Relaxed structures: CdZnTe2

Films of CdZnTe2 with (110) faces were cut to different thicknesses. Each has the bulk's composition, and bare surfaces. The in-plane lattice was held at the bulk's, and all atoms relaxed.

The (110) surface of CdZnTe2 (I-42d), 11.1 Å film, relaxed in PBEsol (Quantum ESPRESSO):
20
Lattice="7.6696 -0.0002 0 -2.494 7.2528 0 0 0 22.1149" pbc="T T F"
Te -1.3 6.268 6.29
Te 3.874 2.872 6.501
Cd 3.533 0.205 7.134
Zn 6.168 3.859 7.172
Te 0.194 2.718 8.744
Cd -2.363 7.146 8.731
Zn 2.718 3.546 8.75
Te 2.67 6.185 8.961
Te 3.866 2.582 10.959
Cd -1.159 3.564 11.057
Zn 1.433 7.187 11.057
Te -1.091 6.384 11.156
Te 2.783 6.343 13.154
Te 0.08 2.559 13.371
Cd 2.731 3.537 13.384
Zn -2.375 7.156 13.365
Zn 6.119 3.791 14.943
Cd 3.543 0.219 14.981
Te -1.362 6.281 15.614
Te 3.907 2.818 15.825
